Relaxed structures: B3Si

In B3Si, one B atom in 48 (site 2 of 4) was replaced by O, S or Cl. All runs used one cell of 64 atoms, in which the atoms and the lattice relaxed.

B3Si (Imma), relaxed in r2SCAN+D3(BJ)-ATM:
{"group": "Imma", "cell": {"a": 8.337, "b": 12.523, "c": 6.191}, "sites": [["B", "8h", 0, 0.0693, 0.2286], ["B", "8h", 0, 0.0744, 0.7763], ["B", "16j", 0.1109, 0.1127, 0.0025], ["B", "16j", 0.1751, 0.0016, 0.8448], ["Si", "8h", 0, 0.1545, 0.5026], ["Si", "8i", 0.2319, 0.25, 0.0635]]}

O substituting for B (site 2 of 4) in B3Si (Imma), 1 in 48, relaxed in r2SCAN:
64
Lattice="-4.1844 6.3216 3.094 4.1844 6.3216 3.094 -4.1844 6.2781 -9.1944" pbc="T T T"
O -4.184 8.231 -7.344
B -3.147 7.736 -6.282
B -5.106 11.146 -6.097
B -3.263 11.146 -6.097
Si -6.178 9.448 -5.714
Si -2.191 9.448 -5.714
B -2.723 6.24 -5.244
B -5.658 12.583 -5.167
B -2.711 12.583 -5.167
B -4.184 7.233 -4.843
B -4.184 11.702 -4.691
B -4.184 13.499 -4.722
B 0 11.644 -4.406
B -1.469 6.283 -4.039
B -6.88 12.483 -3.968
B -1.489 12.483 -3.968
Si -1.937 9.416 -3.4
B -1.038 14.058 -3.188
B -0.935 4.882 -3.05
B -0.926 7.697 -3.078
Si -4.184 8.218 -3.073
Si -4.184 14.547 -3.064
Si -4.184 10.623 -3.015
B -0.936 11.124 -3.019
B 0.936 11.124 -3.019
Si -4.184 16.938 -2.993
Si -1.929 3.141 -2.667
B -1.461 12.561 -2.15
B -1.469 6.318 -2.094
B 0 5.433 -1.665
B 0 7.229 -1.679
B 0 11.71 -1.661
B -4.184 11.679 -1.351
B -4.184 13.478 -1.382
B -4.184 7.236 -1.336
B -2.721 6.322 -0.909
B -2.716 12.605 -0.945
Si -2.247 15.738 -0.306
Si 0 4.399 0.02
Si 0 8.278 -0.002
Si 0 10.709 0.033
B -3.249 11.203 0.044
B -3.259 14.018 0.016
Si 0 2.024 0.135
B -5.103 7.721 0.087
B -3.266 7.721 0.087
Si -2.256 9.463 0.427
B -2.723 6.276 1.005
B 2.723 6.276 1.005
B -2.716 12.639 1
B -4.184 7.132 1.515
B 0 5.38 1.709
B 0 7.181 1.683
B 0 11.756 1.736
B -1.457 6.281 2.143
B 1.457 6.281 2.143
B -1.464 12.644 2.185
Si -1.927 9.468 2.739
Si 1.927 9.468 2.739
B -0.928 7.715 3.085
B 0.928 7.715 3.085
B -0.927 11.205 3.125
B 0.927 11.205 3.125
B 0 11.677 4.526

O substituting for B (site 2 of 4) in B3Si (Imma), 1 in 48, relaxed in r2SCAN+D3(BJ)-ATM:
64
Lattice="-4.1709 6.3072 3.0864 4.1709 6.3072 3.0864 -4.1709 6.2657 -9.1757" pbc="T T T"
O -4.171 8.21 -7.33
B -3.135 7.721 -6.267
B -5.09 11.12 -6.087
B -3.252 11.12 -6.087
Si -6.161 9.428 -5.696
Si -2.181 9.428 -5.696
B -2.714 6.229 -5.234
B -5.64 12.557 -5.159
B -2.701 12.557 -5.159
B -4.171 7.221 -4.829
B -4.171 11.676 -4.681
B -4.171 13.471 -4.713
B 0 11.619 -4.399
B -1.464 6.27 -4.03
B -6.858 12.457 -3.961
B -1.484 12.457 -3.961
Si -1.934 9.398 -3.389
B -1.036 14.028 -3.181
B -0.924 7.683 -3.071
Si -4.171 8.206 -3.065
Si -4.171 14.515 -3.058
B -0.934 4.869 -3.047
Si -4.171 10.599 -3.01
B -0.934 11.101 -3.013
B 0.934 11.101 -3.012
Si -4.171 16.901 -2.991
Si -1.927 3.134 -2.664
B -1.464 6.303 -2.092
B -1.457 12.536 -2.147
B 0 5.419 -1.662
B 0 7.213 -1.674
B 0 11.685 -1.655
B -4.171 11.652 -1.353
B -4.171 13.45 -1.382
B -4.171 7.222 -1.337
B -2.712 6.309 -0.908
B -2.707 12.577 -0.944
Si -2.237 15.705 -0.303
Si 0 4.386 0.016
Si 0 8.262 -0.004
Si 0 10.681 0.03
B -3.237 11.176 0.039
B -3.247 13.99 0.016
Si 0 2.02 0.136
B -5.088 7.706 0.084
B -3.254 7.706 0.084
Si -2.244 9.441 0.422
B -2.713 6.262 1
B 2.713 6.262 1
B -2.707 12.61 0.994
B -4.171 7.117 1.512
B 0 5.365 1.702
B 0 7.166 1.674
B 0 11.729 1.727
B -1.453 6.266 2.137
B 1.453 6.266 2.137
B -1.459 12.616 2.178
Si -1.924 9.446 2.733
Si 1.924 9.446 2.733
B -0.926 7.698 3.076
B 0.926 7.698 3.076
B -0.925 11.178 3.115
B 0.925 11.178 3.115
B 0 11.65 4.514

O substituting for B (site 2 of 4) in B3Si (Imma), 1 in 48, relaxed in HSE06:
64
Lattice="-4.1731 6.3085 3.0888 4.1731 6.3085 3.0888 -4.1731 6.2649 -9.1786" pbc="T T T"
O -4.173 8.205 -7.327
B -3.143 7.726 -6.273
B -5.091 11.122 -6.085
B -3.255 11.122 -6.085
Si -6.148 9.427 -5.687
Si -2.198 9.427 -5.687
B -2.716 6.234 -5.241
B -5.642 12.557 -5.16
B -2.704 12.557 -5.16
B -4.173 7.22 -4.835
B -4.173 11.678 -4.68
B -4.173 13.467 -4.714
B 0 11.618 -4.399
B -1.465 6.27 -4.031
B -6.863 12.458 -3.965
B -1.483 12.458 -3.965
Si -1.917 9.399 -3.388
B -1.03 14.034 -3.184
B -0.922 7.679 -3.071
Si -4.173 8.209 -3.067
Si -4.173 14.519 -3.058
B -0.93 4.871 -3.047
Si -4.173 10.598 -3.009
B -0.932 11.105 -3.014
B 0.932 11.105 -3.014
Si -4.173 16.903 -2.988
Si -1.91 3.134 -2.662
B -1.457 12.543 -2.152
B -1.465 6.301 -2.094
B 0 5.42 -1.664
B 0 7.21 -1.675
B 0 11.692 -1.66
B -4.173 11.657 -1.351
B -4.173 13.451 -1.378
B -4.173 7.221 -1.336
B -2.714 6.31 -0.905
B -2.708 12.579 -0.942
Si -2.256 15.707 -0.299
Si 0 4.385 0.023
Si 0 8.263 -0.002
Si 0 10.684 0.028
B -3.243 11.18 0.042
B -3.251 13.987 0.018
Si 0 2.017 0.142
B -5.088 7.704 0.087
B -3.258 7.704 0.087
Si -2.263 9.443 0.427
B -2.715 6.263 1
B 2.715 6.263 1
B -2.708 12.61 0.995
B -4.173 7.116 1.512
B 0 5.369 1.708
B 0 7.165 1.678
B 0 11.732 1.731
B -1.453 6.267 2.142
B 1.453 6.267 2.142
B -1.459 12.618 2.184
Si -1.906 9.446 2.729
Si 1.906 9.446 2.729
B -0.923 7.696 3.078
B 0.923 7.696 3.078
B -0.923 11.183 3.118
B 0.923 11.183 3.118
B 0 11.654 4.518

S substituting for B (site 2 of 4) in B3Si (Imma), 1 in 48, relaxed in r2SCAN:
64
Lattice="-4.1853 6.3458 3.1391 4.1853 6.3458 3.1391 -4.1853 6.2857 -9.2959" pbc="T T T"
S -4.185 8.461 -7.375
B -2.966 7.732 -6.167
B -5.11 11.182 -6.125
B -3.261 11.182 -6.125
Si -6.237 9.524 -5.66
Si -2.134 9.524 -5.66
B -2.718 6.252 -5.257
B -5.666 12.63 -5.208
B -2.705 12.63 -5.208
B -4.185 7.244 -4.836
B -4.185 13.558 -4.771
B -4.185 11.756 -4.724
B 0 11.684 -4.42
B -1.466 6.284 -4.054
B -6.901 12.55 -3.998
B -1.47 12.55 -3.998
Si -1.92 9.456 -3.363
B -0.929 4.879 -3.076
B -0.924 7.709 -3.1
Si -4.185 8.258 -3.086
Si -4.185 14.576 -3.071
Si -4.185 10.673 -3.032
B -0.922 11.172 -3.016
B 0.922 11.172 -3.016
B -1.22 14.078 -3.028
Si -4.185 17.007 -2.993
Si -1.937 3.129 -2.739
B -1.467 6.319 -2.127
B -1.467 12.598 -2.118
B 0 5.441 -1.678
B 0 7.233 -1.695
B 0 11.743 -1.642
B -4.185 7.239 -1.376
B -4.185 13.515 -1.37
B -4.185 11.709 -1.342
B -2.72 6.322 -0.946
B -2.72 12.63 -0.915
Si 0 2.058 -0.193
Si -2.266 15.801 -0.224
Si 0 4.438 0.023
B -3.258 7.719 0.037
Si 0 8.271 0.003
Si 0 10.719 0.035
B -3.261 14.054 0.039
B -3.257 11.225 0.063
Si -2.248 9.474 0.4
B -2.715 6.272 0.985
B 2.715 6.272 0.985
B -2.719 12.665 1.012
B -4.185 7.121 1.423
B 0 7.193 1.715
B 0 11.775 1.744
B 0 5.389 1.757
B -1.464 6.294 2.173
B 1.464 6.294 2.173
B -1.465 12.668 2.193
Si -1.911 9.484 2.717
Si 1.911 9.484 2.717
B -0.931 7.742 3.118
B 0.931 7.742 3.118
B -0.932 11.229 3.14
B 0.932 11.229 3.14
B -0.928 14.065 3.176
B 0 11.688 4.563

S substituting for B (site 2 of 4) in B3Si (Imma), 1 in 48, relaxed in PBEsol:
64
Lattice="-4.1572 6.336 3.1384 4.1572 6.336 3.1384 -4.1572 6.2698 -9.2812" pbc="T T T"
S -4.157 8.464 -7.359
B -2.943 7.714 -6.158
B -5.077 11.163 -6.111
B -3.237 11.163 -6.111
Si -6.189 9.508 -5.638
Si -2.126 9.508 -5.638
B -2.696 6.242 -5.25
B -5.633 12.61 -5.201
B -2.681 12.61 -5.201
B -4.157 7.23 -4.833
B -4.157 13.533 -4.762
B -4.157 11.739 -4.716
B 0 11.663 -4.405
B -1.461 6.273 -4.038
B -6.853 12.534 -3.981
B -1.461 12.534 -3.981
Si -1.912 9.438 -3.336
B -0.925 4.867 -3.073
B -0.921 7.693 -3.089
Si -4.157 8.235 -3.082
Si -4.157 14.549 -3.058
Si -4.157 10.662 -3.025
B -0.919 11.156 -3.004
B 0.919 11.156 -3.004
B -1.215 14.05 -3.019
Si -4.157 16.982 -2.978
Si -1.924 3.118 -2.744
B -1.462 6.301 -2.127
B -1.461 12.578 -2.111
B 0 5.423 -1.677
B 0 7.21 -1.691
B 0 11.727 -1.633
B -4.157 7.217 -1.371
B -4.157 13.493 -1.355
B -4.157 11.693 -1.334
B -2.696 6.304 -0.937
B -2.696 12.609 -0.9
Si 0 2.031 -0.198
Si -2.245 15.774 -0.198
Si 0 4.426 0.029
B -3.233 7.699 0.037
Si 0 8.247 0.005
Si 0 10.701 0.041
B -3.236 14.029 0.049
B -3.232 11.203 0.066
Si -2.233 9.454 0.394
B -2.69 6.256 0.977
B -2.696 12.637 1.011
B -4.157 7.099 1.415
B 0 7.182 1.719
B 0 5.386 1.761
B 0 11.75 1.75
B -1.46 6.288 2.179
B 1.46 6.288 2.179
B -1.461 12.64 2.201
Si -1.905 9.468 2.715
Si 1.905 9.468 2.715
B -0.928 7.733 3.116
B 0.928 7.733 3.116
B -0.929 11.205 3.141
B 0.929 11.205 3.141
B -0.924 14.035 3.176
B -1.467 12.592 4.116
B 0 11.665 4.557

S substituting for B (site 2 of 4) in B3Si (Imma), 1 in 48, relaxed in r2SCAN+D3(BJ)-ATM:
64
Lattice="-4.1692 6.3303 3.1322 4.1692 6.3303 3.1322 -4.1692 6.27 -9.2743" pbc="T T T"
S -4.169 8.437 -7.361
B -2.952 7.712 -6.152
B -5.092 11.155 -6.111
B -3.247 11.155 -6.111
Si -6.211 9.5 -5.649
Si -2.127 9.5 -5.649
B -2.706 6.236 -5.245
B -5.647 12.6 -5.197
B -2.691 12.6 -5.197
B -4.169 7.226 -4.824
B -4.169 13.526 -4.76
B -4.169 11.728 -4.713
B 0 11.652 -4.408
B -1.462 6.27 -4.042
B -6.875 12.518 -3.988
B -1.464 12.518 -3.988
Si -1.918 9.432 -3.354
B -0.927 4.866 -3.07
B -0.923 7.692 -3.091
Si -4.169 8.238 -3.078
Si -4.169 14.542 -3.062
Si -4.169 10.648 -3.024
B -0.92 11.143 -3.006
B 0.92 11.143 -3.006
B -1.217 14.042 -3.02
Si -4.169 16.965 -2.986
Si -1.934 3.12 -2.736
B -1.463 6.304 -2.123
B -1.463 12.566 -2.113
B 0 5.426 -1.674
B 0 7.215 -1.69
B 0 11.713 -1.636
B -4.169 7.22 -1.374
B -4.169 13.484 -1.364
B -4.169 11.682 -1.339
B -2.708 6.305 -0.942
B -2.707 12.601 -0.91
Si 0 2.048 -0.194
Si -2.252 15.762 -0.222
Si 0 4.426 0.023
B -3.243 7.701 0.036
Si 0 8.251 0.002
Si 0 10.691 0.035
B -3.247 14.022 0.041
B -3.242 11.196 0.062
Si -2.235 9.451 0.396
B -2.702 6.257 0.981
B 2.702 6.257 0.981
B -2.706 12.634 1.009
B -4.169 7.103 1.418
B 0 7.178 1.711
B 0 11.744 1.741
B 0 5.377 1.752
B -1.46 6.281 2.17
B 1.46 6.281 2.17
B -1.462 12.635 2.19
Si -1.908 9.461 2.71
Si 1.908 9.461 2.71
B -0.93 7.726 3.112
B 0.93 7.726 3.112
B -0.931 11.199 3.135
B 0.931 11.199 3.135
B -0.926 14.031 3.168
B 0 11.659 4.552

S substituting for B (site 2 of 4) in B3Si (Imma), 1 in 48, relaxed in HSE06:
64
Lattice="-4.1653 6.334 3.1343 4.1653 6.334 3.1343 -4.1653 6.2741 -9.2817" pbc="T T T"
S -4.165 8.435 -7.371
B -2.961 7.721 -6.149
B -5.087 11.166 -6.113
B -3.244 11.166 -6.113
Si -6.19 9.512 -5.641
Si -2.141 9.512 -5.641
B -2.701 6.242 -5.255
B -5.643 12.61 -5.205
B -2.688 12.61 -5.205
B -4.165 7.228 -4.823
B -4.165 13.534 -4.769
B -4.165 11.742 -4.723
B 0 11.649 -4.406
B -1.462 6.272 -4.045
B -6.873 12.531 -3.99
B -1.458 12.531 -3.99
Si -1.897 9.436 -3.352
B -0.926 4.87 -3.075
B -0.922 7.69 -3.097
Si -4.165 8.243 -3.076
Si -4.165 14.545 -3.066
Si -4.165 10.66 -3.03
B -0.919 11.152 -3.007
B 0.919 11.152 -3.007
B -1.205 14.055 -3.015
Si -4.165 16.977 -2.988
Si -1.913 3.122 -2.733
B -1.462 6.305 -2.129
B -1.464 12.576 -2.12
B 0 5.429 -1.681
B 0 7.214 -1.697
B 0 11.725 -1.639
B -4.165 7.222 -1.372
B -4.165 13.488 -1.365
B -4.165 11.69 -1.34
B -2.705 6.309 -0.941
B -2.703 12.606 -0.911
Si 0 2.055 -0.202
Si -2.268 15.77 -0.218
Si 0 4.431 0.023
B -3.24 7.702 0.037
Si 0 8.253 -0.001
Si 0 10.697 0.035
B -3.244 14.024 0.038
B -3.239 11.204 0.06
Si -2.252 9.456 0.401
B -2.699 6.26 0.978
B -2.703 12.639 1.005
B -4.165 7.106 1.417
B 0 7.178 1.712
B 0 11.753 1.744
B 0 5.381 1.758
B -1.46 6.285 2.174
B 1.46 6.285 2.174
B -1.461 12.643 2.194
Si -1.889 9.467 2.706
Si 1.889 9.467 2.706
B -0.929 7.727 3.11
B 0.929 7.727 3.11
B -0.93 11.208 3.135
B 0.93 11.208 3.135
B -0.925 14.036 3.171
B -1.467 12.594 4.112
B 0 11.668 4.553

Cl substituting for B (site 2 of 4) in B3Si (Imma), 1 in 48, relaxed in r2SCAN:
64
Lattice="-4.1966 6.321 3.1131 4.1966 6.321 3.1131 -4.1966 6.3355 -9.3686" pbc="T T T"
Cl -4.197 8.609 -7.652
B -3.032 7.688 -6.204
B -5.132 11.197 -6.218
B -3.261 11.197 -6.218
Si -6.231 9.507 -5.759
Si -2.162 9.507 -5.759
B -2.709 6.201 -5.259
B -5.668 12.627 -5.263
B -2.725 12.627 -5.263
B -4.197 7.246 -4.907
B -4.197 13.567 -4.859
B -4.197 11.753 -4.827
B 0 11.813 -4.471
B -1.466 6.281 -4.076
B -6.867 12.575 -4.019
B -1.526 12.575 -4.019
Si -1.922 9.461 -3.458
B -0.927 7.722 -3.15
Si -4.197 8.265 -3.155
Si -4.197 14.587 -3.152
B -0.925 4.884 -3.107
Si -4.197 10.676 -3.118
B -0.949 11.187 -3.116
B 0.949 11.187 -3.116
B -1.164 14.009 -3.091
Si -4.197 17.053 -3.084
Si -1.955 3.142 -2.78
B -1.468 6.335 -2.169
B -1.487 12.522 -2.146
B 0 5.474 -1.722
B 0 7.253 -1.742
B 0 11.703 -1.725
B -4.197 7.247 -1.429
B -4.197 11.688 -1.407
B -4.197 13.494 -1.442
B -2.729 6.327 -0.994
B -2.731 12.602 -0.963
Si 0 2.202 -0.364
Si -2.274 15.782 -0.345
Si 0 4.517 -0.027
B -3.265 7.715 -0.011
Si 0 8.258 -0.027
Si 0 10.71 -0.039
B -3.271 11.205 0.007
B -3.269 14.043 -0.037
Si -2.242 9.463 0.333
B -2.728 12.656 0.944
B -2.721 6.265 0.951
B 2.721 6.265 0.951
B -4.197 7.108 1.372
B 0 5.374 1.745
B 0 7.172 1.701
B 0 11.762 1.67
B -1.467 12.648 2.119
B -1.474 6.273 2.158
B 1.474 6.273 2.158
Si -1.884 9.462 2.644
Si 1.884 9.462 2.644
B -0.939 7.708 3.109
B 0.939 7.708 3.109
B -0.931 11.209 3.069
B 0.931 11.209 3.069
B -0.932 14.036 3.102
B 0 11.652 4.504

Cl substituting for B (site 2 of 4) in B3Si (Imma), 1 in 48, relaxed in PBEsol:
64
Lattice="-4.1742 6.3082 3.1124 4.1742 6.3082 3.1124 -4.1742 6.3117 -9.3445" pbc="T T T"
Cl -4.174 8.593 -7.608
B -3.026 7.673 -6.197
B -5.106 11.164 -6.194
B -3.243 11.164 -6.194
Si -6.197 9.482 -5.731
Si -2.152 9.482 -5.731
B -2.691 6.194 -5.254
B -5.644 12.594 -5.25
B -2.705 12.594 -5.25
B -4.174 7.222 -4.897
B -4.174 11.724 -4.809
B -4.174 13.527 -4.841
B 0 11.784 -4.453
B -1.464 6.269 -4.061
B -6.827 12.542 -4.002
B -1.521 12.542 -4.002
Si -1.918 9.436 -3.428
B -0.923 4.87 -3.099
B -0.924 7.7 -3.135
Si -4.174 8.234 -3.144
Si -4.174 10.658 -3.101
B -0.944 11.16 -3.099
B 0.944 11.16 -3.099
B -1.148 13.981 -3.085
Si -4.174 14.547 -3.132
Si -4.174 17.014 -3.058
Si -1.942 3.13 -2.779
B -1.465 6.313 -2.163
B -1.483 12.502 -2.141
B 0 5.451 -1.718
B 0 7.225 -1.732
B 0 11.681 -1.715
B -4.174 7.221 -1.419
B -4.174 11.668 -1.392
B -4.174 13.466 -1.424
B -2.71 6.305 -0.98
B -2.711 12.577 -0.948
Si 0 2.18 -0.371
Si -2.256 15.744 -0.315
Si 0 4.503 -0.017
B -3.247 7.691 -0.005
Si 0 8.229 -0.018
Si 0 10.69 -0.027
B -3.251 11.178 0.013
B -3.25 14.008 -0.022
Si -2.232 9.438 0.333
B -2.7 6.246 0.949
B 2.7 6.246 0.949
B -2.709 12.621 0.949
B -4.174 7.078 1.369
B 0 7.153 1.706
B 0 11.731 1.684
B 0 5.363 1.753
B -1.464 12.613 2.132
B -1.47 6.259 2.164
B 1.47 6.259 2.164
Si -1.878 9.439 2.65
Si 1.878 9.439 2.65
B -0.935 7.69 3.106
B 0.935 7.69 3.106
B -0.929 11.179 3.074
B 0.929 11.179 3.074
B -0.927 13.999 3.107
B 0 11.62 4.504

Cl substituting for B (site 2 of 4) in B3Si (Imma), 1 in 48, relaxed in r2SCAN+D3(BJ)-ATM:
64
Lattice="-4.1821 6.3065 3.107 4.1821 6.3065 3.107 -4.1821 6.3174 -9.3432" pbc="T T T"
Cl -4.182 8.583 -7.623
B -3.019 7.67 -6.187
B -5.115 11.169 -6.198
B -3.249 11.169 -6.198
Si -6.213 9.483 -5.741
Si -2.151 9.483 -5.741
B -2.699 6.185 -5.246
B -5.651 12.597 -5.247
B -2.713 12.597 -5.247
B -4.182 7.228 -4.891
B -4.182 11.724 -4.809
B -4.182 13.535 -4.843
B 0 11.779 -4.459
B -1.462 6.267 -4.064
B -6.843 12.542 -4.006
B -1.521 12.542 -4.006
Si -1.921 9.437 -3.445
B -0.924 4.87 -3.1
B -0.926 7.704 -3.139
Si -4.182 8.244 -3.145
Si -4.182 10.649 -3.104
B -0.946 11.156 -3.103
B 0.946 11.156 -3.103
B -1.163 13.977 -3.08
Si -4.182 14.552 -3.141
Si -4.182 17.009 -3.072
Si -1.951 3.133 -2.775
B -1.465 6.318 -2.163
B -1.483 12.492 -2.139
B 0 5.458 -1.717
B 0 7.234 -1.735
B 0 11.674 -1.716
B -4.182 7.229 -1.425
B -4.182 11.661 -1.402
B -4.182 13.464 -1.435
B -2.718 6.31 -0.989
B -2.72 12.574 -0.957
Si 0 2.19 -0.358
Si -2.261 15.744 -0.338
Si 0 4.504 -0.026
B -3.253 7.697 -0.009
Si 0 8.237 -0.026
Si 0 10.681 -0.036
B -3.258 11.176 0.007
B -3.256 14.011 -0.032
Si -2.231 9.439 0.332
B -2.71 6.25 0.949
B 2.71 6.25 0.949
B -2.717 12.624 0.944
B -4.182 7.09 1.372
B 0 5.361 1.742
B 0 7.157 1.698
B 0 11.733 1.668
B -1.464 12.617 2.118
B -1.47 6.259 2.155
B 1.47 6.259 2.155
Si -1.882 9.441 2.64
Si 1.882 9.441 2.64
B -0.938 7.692 3.103
B 0.938 7.692 3.103
B -0.93 11.181 3.065
B 0.93 11.181 3.065
B -0.93 14.004 3.098
B 0 11.623 4.497

Cl substituting for B (site 2 of 4) in B3Si (Imma), 1 in 48, relaxed in HSE06:
64
Lattice="-4.1851 6.3048 3.1085 4.1851 6.3048 3.1085 -4.1851 6.319 -9.3543" pbc="T T T"
Cl -4.185 8.601 -7.637
B -3.038 7.669 -6.204
B -5.117 11.168 -6.209
B -3.253 11.168 -6.209
Si -6.199 9.481 -5.745
Si -2.171 9.481 -5.745
B -2.699 6.187 -5.253
B -5.653 12.593 -5.256
B -2.717 12.593 -5.256
B -4.185 7.225 -4.9
B -4.185 13.529 -4.852
B -4.185 11.723 -4.824
B 0 11.795 -4.458
B -1.464 6.266 -4.068
B -6.844 12.545 -4.01
B -1.526 12.545 -4.01
Si -1.906 9.438 -3.456
Si -4.185 8.246 -3.151
B -0.923 4.872 -3.103
B -0.924 7.701 -3.144
Si -4.185 10.654 -3.114
B -0.947 11.161 -3.111
B 0.947 11.161 -3.111
B -1.147 13.974 -3.095
Si -4.185 14.549 -3.145
Si -4.185 17.013 -3.071
Si -1.936 3.132 -2.773
B -1.466 6.317 -2.168
B -1.486 12.491 -2.145
B 0 5.46 -1.724
B 0 7.231 -1.741
B 0 11.676 -1.725
B -4.185 7.224 -1.427
B -4.185 11.661 -1.403
B -4.185 13.46 -1.437
B -2.721 6.307 -0.989
B -2.722 12.571 -0.959
Si 0 2.194 -0.361
Si -2.279 15.743 -0.348
Si 0 4.508 -0.03
B -3.258 7.693 -0.01
Si 0 8.233 -0.025
Si 0 10.683 -0.04
B -3.262 11.177 0.005
B -3.261 14.006 -0.036
Si -2.249 9.437 0.335
B -2.712 6.248 0.948
B 2.712 6.248 0.948
B -2.719 12.622 0.941
B -4.185 7.087 1.369
B 0 5.359 1.744
B 0 7.15 1.701
B 0 11.73 1.672
B -1.464 12.612 2.12
B -1.471 6.255 2.158
B 1.471 6.255 2.158
Si -1.866 9.435 2.635
Si 1.866 9.435 2.635
B -0.935 7.684 3.104
B 0.935 7.684 3.104
B -0.928 11.179 3.066
B 0.927 11.179 3.066
B -0.927 13.997 3.098
B 0 11.621 4.5
